Computed properties of Bi2InSbSe6 (Cm)

This crystal was built from Bi2InSbTe6 (Cm; itself made from Bi2Te3 by substitution) by replacing Te by Se.

The geometry is from PBE+D3(BJ) (VASP, 450 eV cutoff) under symmetry constraints. Single-point runs followed with mBJ (VASP). Values from the machine-learned potential PET-OMat-S+D3(BJ) follow a separate relaxation.

Computing times, on virtual CPUs of a shared server
Method | k-points | One run
PBE+D3(BJ) (VASP) | 5×3×5 | 5.2 min on 1 CPU
mBJ (VASP) | 5×3×5 | 48 min on 1 CPU
PET-OMat-S+D3(BJ) | n/a | under 1 s on 1 CPU
One run is the wall time to compute the 10-atom cell from scratch, at fixed geometry with those k-points, plus any analysis of its bands, orbitals and charges, which differs between methods.

Spin-orbit coupling is left out of the properties listed below, though the crystal holds Bi.

The crystal is monoclinic (Cm). Its primitive cell in fractional coordinates:
a, b, c = 4.075, 7.078, 9.674 Å; α, β, γ = 96.86°, 102.16°, 90°
In 0.9012 0.2993 0.8024
Sb 0.1009 0.6961 0.2017
Se 0.8192 0.5944 0.6383
Se 0.9983 0.013 0.9965
Se 0.6816 0.8789 0.3631
Se 0.3229 0.1209 0.6459
Se 0.4956 0.486 0.9913
Se 0.1837 0.4089 0.3674
Bi 0.3979 0.8004 0.7958
Bi 0.5988 0.202 0.1976

Property | Method and value
Band gap (eV) | PBE+D3(BJ) gives 0.45, mBJ gives 0.90
Formation energy (eV/atom) | PBE+D3(BJ) gives −0.387, PET-OMat-S+D3(BJ) gives −0.388
Volume per atom (Å³) | PBE+D3(BJ) gives 27.07, PET-OMat-S+D3(BJ) gives 27.10
Bulk modulus (GPa) | PET-OMat-S+D3(BJ) gives 37
Harmonic-mean electron mass (m_e) | PBE+D3(BJ) gives 0.233

In PBE+D3(BJ) the gap is indirect; the valence edge is mainly Se p.

At 0 K, PET-OMat-S+D3(BJ) finds no imaginary vibration in a supercell of 80 atoms.